Relaxed structures: MgAg2SiS4

In MgAg2SiS4, every S atom was replaced by Se or Te. Each began in the structure of MgAg2SiS4, and the atoms and the lattice relaxed within its symmetry.

MgAg2SiS4 (I-4), relaxed in r2SCAN (our DFT code):
{"group": "I-4", "cell": {"a": 5.711, "c": 10.627}, "sites": [["Ag", "2a", 0, 0, 0], ["Ag", "2d", 0, 0.5, 0.75], ["Mg", "2b", 0, 0, 0.5], ["S", "8g", 0.2089, 0.2759, 0.3652], ["Si", "2c", 0, 0.5, 0.25]]}

MgAg2SiS4 (I-4), relaxed in AM05 (VASP):
{"group": "I-4", "cell": {"a": 5.623, "c": 10.749}, "sites": [["Ag", "2a", 0, 0, 0], ["Ag", "2d", 0, 0.5, 0.75], ["Mg", "2b", 0, 0, 0.5], ["S", "8g", 0.2159, 0.2758, 0.3648], ["Si", "2c", 0, 0.5, 0.25]]}

MgAg2SiS4 (I-4), relaxed in r2SCAN+rVV10 (our DFT code):
{"group": "I-4", "cell": {"a": 5.685, "c": 10.577}, "sites": [["Ag", "2a", 0, 0, 0], ["Ag", "2d", 0, 0.5, 0.75], ["Mg", "2b", 0, 0, 0.5], ["S", "8g", 0.2101, 0.2754, 0.3653], ["Si", "2c", 0, 0.5, 0.25]]}

MgAg2SiS4 (I-4), relaxed in HISS (our DFT code):
{"group": "I-4", "cell": {"a": 5.718, "c": 10.612}, "sites": [["Ag", "2a", 0, 0, 0], ["Ag", "2d", 0, 0.5, 0.75], ["Mg", "2b", 0, 0, 0.5], ["S", "8g", 0.2057, 0.2769, 0.3649], ["Si", "2c", 0, 0.5, 0.25]]}

MgAg2SiS4 (I-4), relaxed in HSE06 (VASP):
{"group": "I-4", "cell": {"a": 5.722, "c": 10.646}, "sites": [["Ag", "2a", 0, 0, 0], ["Ag", "2d", 0, 0.5, 0.75], ["Mg", "2b", 0, 0, 0.5], ["S", "8g", 0.2069, 0.2764, 0.365], ["Si", "2c", 0, 0.5, 0.25]]}

MgAg2SiS4 (I-4), relaxed in WC (SIESTA):
{"group": "I-4", "cell": {"a": 5.661, "c": 10.739}, "sites": [["Ag", "2a", 0, 0, 0], ["Ag", "2d", 0, 0.5, 0.75], ["Mg", "2b", 0, 0, 0.5], ["S", "8g", 0.2175, 0.275, 0.3652], ["Si", "2c", 0, 0.5, 0.25]]}

MgAg2SiSe4 (I-4), relaxed in r2SCAN (our DFT code):
{"group": "I-4", "cell": {"a": 5.991, "c": 11.2}, "sites": [["Ag", "2a", 0, 0, 0], ["Ag", "2d", 0, 0.5, 0.75], ["Mg", "2b", 0, 0, 0.5], ["Se", "8g", 0.2164, 0.2735, 0.3667], ["Si", "2c", 0, 0.5, 0.25]]}

MgAg2SiSe4 (I-4), relaxed in r2SCAN+rVV10 (our DFT code):
{"group": "I-4", "cell": {"a": 5.962, "c": 11.136}, "sites": [["Ag", "2a", 0, 0, 0], ["Ag", "2d", 0, 0.5, 0.75], ["Mg", "2b", 0, 0, 0.5], ["Se", "8g", 0.2175, 0.273, 0.3669], ["Si", "2c", 0, 0.5, 0.25]]}

MgAg2SiSe4 (I-4), relaxed in HISS (our DFT code):
{"group": "I-4", "cell": {"a": 5.99, "c": 11.191}, "sites": [["Ag", "2a", 0, 0, 0], ["Ag", "2d", 0, 0.5, 0.75], ["Mg", "2b", 0, 0, 0.5], ["Se", "8g", 0.2134, 0.2747, 0.3663], ["Si", "2c", 0, 0.5, 0.25]]}

MgAg2SiSe4 (I-4), relaxed in HSE06 (VASP):
{"group": "I-4", "cell": {"a": 6.001, "c": 11.226}, "sites": [["Ag", "2a", 0, 0, 0], ["Ag", "2d", 0, 0.5, 0.75], ["Mg", "2b", 0, 0, 0.5], ["Se", "8g", 0.2145, 0.2741, 0.3665], ["Si", "2c", 0, 0.5, 0.25]]}

MgAg2SiSe4 (I-4), relaxed in WC (SIESTA):
{"group": "I-4", "cell": {"a": 5.981, "c": 11.31}, "sites": [["Ag", "2a", 0, 0, 0], ["Ag", "2d", 0, 0.5, 0.75], ["Mg", "2b", 0, 0, 0.5], ["Se", "8g", 0.2226, 0.2723, 0.3667], ["Si", "2c", 0, 0.5, 0.25]]}

MgAg2SiTe4 (I-4), relaxed in r2SCAN (our DFT code):
{"group": "I-4", "cell": {"a": 6.38, "c": 12.297}, "sites": [["Ag", "2a", 0, 0, 0], ["Ag", "2d", 0, 0.5, 0.75], ["Mg", "2b", 0, 0, 0.5], ["Si", "2c", 0, 0.5, 0.25], ["Te", "8g", 0.2295, 0.7311, 0.1316]]}

MgAg2SiTe4 (I-4), relaxed in AM05 (VASP):
{"group": "I-4", "cell": {"a": 6.307, "c": 12.349}, "sites": [["Ag", "2a", 0, 0, 0], ["Ag", "2d", 0, 0.5, 0.75], ["Mg", "2b", 0, 0, 0.5], ["Si", "2c", 0, 0.5, 0.25], ["Te", "8g", 0.2299, 0.7369, 0.1318]]}

MgAg2SiTe4 (I-4), relaxed in r2SCAN+rVV10 (our DFT code):
{"group": "I-4", "cell": {"a": 6.341, "c": 12.236}, "sites": [["Ag", "2a", 0, 0, 0], ["Ag", "2d", 0, 0.5, 0.75], ["Mg", "2b", 0, 0, 0.5], ["Si", "2c", 0, 0.5, 0.25], ["Te", "8g", 0.2301, 0.7323, 0.1315]]}

MgAg2SiTe4 (I-4), relaxed in HISS (our DFT code):
{"group": "I-4", "cell": {"a": 6.374, "c": 12.262}, "sites": [["Ag", "2a", 0, 0, 0], ["Ag", "2d", 0, 0.5, 0.75], ["Mg", "2b", 0, 0, 0.5], ["Si", "2c", 0, 0.5, 0.25], ["Te", "8g", 0.2277, 0.272, 0.3678]]}

MgAg2SiTe4 (I-4), relaxed in WC (SIESTA):
{"group": "I-4", "cell": {"a": 6.354, "c": 12.38}, "sites": [["Ag", "2a", 0, 0, 0], ["Ag", "2d", 0, 0.5, 0.75], ["Mg", "2b", 0, 0, 0.5], ["Si", "2c", 0, 0.5, 0.25], ["Te", "8g", 0.2306, 0.7365, 0.1317]]}

MgAg2SiSe4 (I-4), held on the lattice of MgAg2SiS4, relaxed in r2SCAN (our DFT code):
{"group": "I-4", "cell": {"a": 5.711, "c": 10.626}, "sites": [["Ag", "2a", 0, 0, 0], ["Ag", "2d", 0, 0.5, 0.75], ["Mg", "2b", 0, 0, 0.5], ["Se", "8g", 0.2204, 0.2687, 0.3682], ["Si", "2c", 0, 0.5, 0.25]]}

MgAg2SiSe4 (I-4), held on the lattice of MgAg2SiS4, relaxed in r2SCAN+rVV10 (our DFT code):
{"group": "I-4", "cell": {"a": 5.686, "c": 10.576}, "sites": [["Ag", "2a", 0, 0, 0], ["Ag", "2d", 0, 0.5, 0.75], ["Mg", "2b", 0, 0, 0.5], ["Se", "8g", 0.2211, 0.2682, 0.3684], ["Si", "2c", 0, 0.5, 0.25]]}

MgAg2SiSe4 (I-4), held on the lattice of MgAg2SiS4, relaxed in HISS (our DFT code):
{"group": "I-4", "cell": {"a": 5.717, "c": 10.614}, "sites": [["Ag", "2a", 0, 0, 0], ["Ag", "2d", 0, 0.5, 0.75], ["Mg", "2b", 0, 0, 0.5], ["Se", "8g", 0.2185, 0.2699, 0.3679], ["Si", "2c", 0, 0.5, 0.25]]}

MgAg2SiSe4 (I-4), held on the lattice of MgAg2SiS4, relaxed in HSE06 (VASP):
{"group": "I-4", "cell": {"a": 5.722, "c": 10.647}, "sites": [["Ag", "2a", 0, 0, 0], ["Ag", "2d", 0, 0.5, 0.75], ["Mg", "2b", 0, 0, 0.5], ["Se", "8g", 0.2195, 0.2693, 0.368], ["Si", "2c", 0, 0.5, 0.25]]}

MgAg2SiSe4 (I-4), held on the lattice of MgAg2SiS4, relaxed in WC (SIESTA):
{"group": "I-4", "cell": {"a": 5.661, "c": 10.738}, "sites": [["Ag", "2a", 0, 0, 0], ["Ag", "2d", 0, 0.5, 0.75], ["Mg", "2b", 0, 0, 0.5], ["Se", "8g", 0.2242, 0.267, 0.3684], ["Si", "2c", 0, 0.5, 0.25]]}
